Relaxed structures: HfTiZr2O8

Biaxial strain was applied to HfTiZr2O8 in the (001) plane. Positive strain is tensile. Indices refer to the conventional cell of the ordered crystal (I-42m). The atoms and the rest of the lattice relaxed, so that the only stress is the imposed one.

HfTiZr2O8 (I-42m), relaxed in r2SCAN (our DFT code):
{"group": "I-42m", "cell": {"a": 5.033, "c": 10.432}, "sites": [["Hf", "2b", 0, 0, 0.5], ["O", "8i", 0.2063, 0.2063, 0.6567], ["O", "8i", 0.2232, 0.2232, 0.909], ["Ti", "2a", 0, 0, 0], ["Zr", "4d", 0, 0.5, 0.25]]}

HfTiZr2O8 (I-42m), relaxed in PBEsol+U (SIESTA):
{"group": "I-42m", "cell": {"a": 5.029, "c": 10.356}, "sites": [["Hf", "2b", 0, 0, 0.5], ["O", "8i", 0.2116, 0.2116, 0.6534], ["O", "8i", 0.227, 0.227, 0.9056], ["Ti", "2a", 0, 0, 0], ["Zr", "4d", 0, 0.5, 0.25]]}

HfTiZr2O8 (I-42m), +0.75% biaxial strain in the (001) plane, relaxed in r2SCAN (our DFT code):
{"group": "I-42m", "cell": {"a": 5.071, "c": 10.385}, "sites": [["Hf", "2b", 0, 0, 0.5], ["O", "8i", 0.2051, 0.2051, 0.657], ["O", "8i", 0.2227, 0.2227, 0.9091], ["Ti", "2a", 0, 0, 0], ["Zr", "4d", 0, 0.5, 0.25]]}

HfTiZr2O8 (I-42m), +0.75% biaxial strain in the (001) plane, relaxed in PBEsol (our DFT code):
{"group": "I-42m", "cell": {"a": 5.053, "c": 10.318}, "sites": [["Hf", "2b", 0, 0, 0.5], ["O", "8i", 0.206, 0.206, 0.6561], ["O", "8i", 0.2228, 0.2228, 0.9079], ["Ti", "2a", 0, 0, 0], ["Zr", "4d", 0, 0.5, 0.25]]}

HfTiZr2O8 (I-42m), +0.75% biaxial strain in the (001) plane, relaxed in PBEsol+U (SIESTA):
{"group": "I-42m", "cell": {"a": 5.066, "c": 10.314}, "sites": [["Hf", "2b", 0, 0, 0.5], ["O", "8i", 0.2102, 0.2102, 0.6539], ["O", "8i", 0.2264, 0.2264, 0.9058], ["Ti", "2a", 0, 0, 0], ["Zr", "4d", 0, 0.5, 0.25]]}

HfTiZr2O8 (I-42m), +1.5% biaxial strain in the (001) plane, relaxed in r2SCAN (our DFT code):
{"group": "I-42m", "cell": {"a": 5.109, "c": 10.34}, "sites": [["Hf", "2b", 0, 0, 0.5], ["O", "8i", 0.204, 0.204, 0.6573], ["O", "8i", 0.2221, 0.2221, 0.9092], ["Ti", "2a", 0, 0, 0], ["Zr", "4d", 0, 0.5, 0.25]]}

HfTiZr2O8 (I-42m), +1.5% biaxial strain in the (001) plane, relaxed in PBEsol (our DFT code):
{"group": "I-42m", "cell": {"a": 5.091, "c": 10.274}, "sites": [["Hf", "2b", 0, 0, 0.5], ["O", "8i", 0.2048, 0.2048, 0.6565], ["O", "8i", 0.2222, 0.2222, 0.908], ["Ti", "2a", 0, 0, 0], ["Zr", "4d", 0, 0.5, 0.25]]}

HfTiZr2O8 (I-42m), +1.5% biaxial strain in the (001) plane, relaxed in PBEsol+U (SIESTA):
{"group": "I-42m", "cell": {"a": 5.104, "c": 10.272}, "sites": [["Hf", "2b", 0, 0, 0.5], ["O", "8i", 0.2088, 0.2088, 0.6543], ["O", "8i", 0.2259, 0.2259, 0.9059], ["Ti", "2a", 0, 0, 0], ["Zr", "4d", 0, 0.5, 0.25]]}

HfTiZr2O8 (I-42m), +2.25% biaxial strain in the (001) plane, relaxed in r2SCAN (our DFT code):
{"group": "I-42m", "cell": {"a": 5.147, "c": 10.296}, "sites": [["Hf", "2b", 0, 0, 0.5], ["O", "8i", 0.2028, 0.2028, 0.6576], ["O", "8i", 0.2214, 0.2214, 0.9092], ["Ti", "2a", 0, 0, 0], ["Zr", "4d", 0, 0.5, 0.25]]}

HfTiZr2O8 (I-42m), +2.25% biaxial strain in the (001) plane, relaxed in PBEsol (our DFT code):
{"group": "I-42m", "cell": {"a": 5.128, "c": 10.232}, "sites": [["Hf", "2b", 0, 0, 0.5], ["O", "8i", 0.2037, 0.2037, 0.6569], ["O", "8i", 0.2217, 0.2217, 0.9082], ["Ti", "2a", 0, 0, 0], ["Zr", "4d", 0, 0.5, 0.25]]}

HfTiZr2O8 (I-42m), +2.25% biaxial strain in the (001) plane, relaxed in PBEsol+U (SIESTA):
{"group": "I-42m", "cell": {"a": 5.142, "c": 10.232}, "sites": [["Hf", "2b", 0, 0, 0.5], ["O", "8i", 0.2073, 0.2073, 0.6548], ["O", "8i", 0.2253, 0.2253, 0.9062], ["Ti", "2a", 0, 0, 0], ["Zr", "4d", 0, 0.5, 0.25]]}

HfTiZr2O8 (I-42m), +2.25% biaxial strain in the (001) plane, other dimensions held, relaxed in r2SCAN (our DFT code):
{"group": "I-42m", "cell": {"a": 5.147, "c": 10.433}, "sites": [["Hf", "2b", 0, 0, 0.5], ["O", "8i", 0.2024, 0.2024, 0.659], ["O", "8i", 0.2221, 0.2221, 0.9109], ["Ti", "2a", 0, 0, 0], ["Zr", "4d", 0, 0.5, 0.25]]}

HfTiZr2O8 (I-42m), +2.25% biaxial strain in the (001) plane, other dimensions held, relaxed in PBEsol (our DFT code):
{"group": "I-42m", "cell": {"a": 5.128, "c": 10.365}, "sites": [["Hf", "2b", 0, 0, 0.5], ["O", "8i", 0.2031, 0.2031, 0.6582], ["O", "8i", 0.2222, 0.2222, 0.9097], ["Ti", "2a", 0, 0, 0], ["Zr", "4d", 0, 0.5, 0.25]]}

HfTiZr2O8 (I-42m), +2.25% biaxial strain in the (001) plane, other dimensions held, relaxed in PBEsol+U (SIESTA):
{"group": "I-42m", "cell": {"a": 5.142, "c": 10.354}, "sites": [["Hf", "2b", 0, 0, 0.5], ["O", "8i", 0.2066, 0.2066, 0.6561], ["O", "8i", 0.2257, 0.2257, 0.9076], ["Ti", "2a", 0, 0, 0], ["Zr", "4d", 0, 0.5, 0.25]]}
